Relaxed structures: WRu3Si2

One point defect at a time was put into WRu3Si2: Ru vacancy (13-fold site); W vacancy; N interstitial. The perfect cell has 24 atoms. Its lattice was held, and the atoms relaxed.

A neutral Ru vacancy (13-fold site) in WRu3Si2 (P4/mmm), 24-atom cell, relaxed in r2SCAN:
{"group": "I4mm", "cell": {"a": 5.728, "c": 19.14}, "sites": [["Ru", "2a", 0, 0, 0.0011], ["Ru", "2a", 0, 0, 0.1566], ["Ru", "2a", 0, 0, 0.5004], ["Ru", "2a", 0, 0, 0.6542], ["Ru", "2a", 0, 0, 0.8489], ["Ru", "4b", 0, 0.5, 0.1515], ["Ru", "4b", 0, 0.5, 0.3481], ["Ru", "4b", 0, 0.5, 0.4987], ["Si", "8c", 0.2406, 0.2406, 0.4198], ["Si", "8c", 0.247, 0.247, 0.0782], ["W", "8c", 0.2473, 0.2473, 0.7505]]}

A neutral Ru vacancy (13-fold site) in WRu3Si2 (P4/mmm), 24-atom cell, relaxed in PBEsol:
{"group": "I4mm", "cell": {"a": 5.717, "c": 19.076}, "sites": [["Ru", "2a", 0, 0, 0.0002], ["Ru", "2a", 0, 0, 0.1569], ["Ru", "2a", 0, 0, 0.5003], ["Ru", "2a", 0, 0, 0.6546], ["Ru", "2a", 0, 0, 0.8483], ["Ru", "4b", 0, 0.5, 0.1524], ["Ru", "4b", 0, 0.5, 0.3476], ["Ru", "4b", 0, 0.5, 0.4991], ["Si", "8c", 0.2407, 0.2407, 0.4196], ["Si", "8c", 0.247, 0.247, 0.0782], ["W", "8c", 0.2473, 0.2473, 0.7505]]}

A neutral W vacancy in WRu3Si2 (P4/mmm), 24-atom cell, relaxed in r2SCAN:
{"group": "I4/mmm", "cell": {"a": 5.728, "c": 19.14}, "sites": [["Ru", "8f", 0.25, 0.25, 0.25], ["Ru", "16m", 0.2482, 0.2482, 0.0948], ["Si", "4e", 0, 0, 0.1705], ["Si", "4e", 0, 0, 0.3342], ["Si", "8g", 0, 0.5, 0.1712], ["W", "2b", 0, 0, 0.5], ["W", "4c", 0, 0.5, 0]]}

A neutral W vacancy in WRu3Si2 (P4/mmm), 24-atom cell, relaxed in PBEsol:
{"group": "I4/mmm", "cell": {"a": 5.717, "c": 19.076}, "sites": [["Ru", "8f", 0.25, 0.25, 0.25], ["Ru", "16m", 0.2479, 0.2479, 0.0942], ["Si", "4e", 0, 0, 0.1706], ["Si", "4e", 0, 0, 0.3342], ["Si", "8g", 0, 0.5, 0.1711], ["W", "2b", 0, 0, 0.5], ["W", "4c", 0, 0.5, 0]]}

A neutral N interstitial in WRu3Si2 (P4/mmm), 24-atom cell, relaxed in r2SCAN:
{"group": "I4/mmm", "cell": {"a": 5.728, "c": 19.14}, "sites": [["N", "2b", 0, 0, 0.5], ["Ru", "4d", 0, 0.5, 0.25], ["Ru", "4e", 0, 0, 0.0971], ["Ru", "4e", 0, 0, 0.2469], ["Ru", "4e", 0, 0, 0.3935], ["Ru", "8g", 0, 0.5, 0.0992], ["Si", "16m", 0.2484, 0.2484, 0.1728], ["W", "8h", 0.2415, 0.2415, 0]]}

A neutral N interstitial in WRu3Si2 (P4/mmm), 24-atom cell, relaxed in PBEsol:
{"group": "I4/mmm", "cell": {"a": 5.717, "c": 19.076}, "sites": [["N", "2a", 0, 0, 0], ["Ru", "4d", 0, 0.5, 0.25], ["Ru", "4e", 0, 0, 0.1058], ["Ru", "4e", 0, 0, 0.2527], ["Ru", "4e", 0, 0, 0.4034], ["Ru", "8g", 0, 0.5, 0.0988], ["Si", "16m", 0.2482, 0.2482, 0.3273], ["W", "8h", 0.2425, 0.2425, 0.5]]}
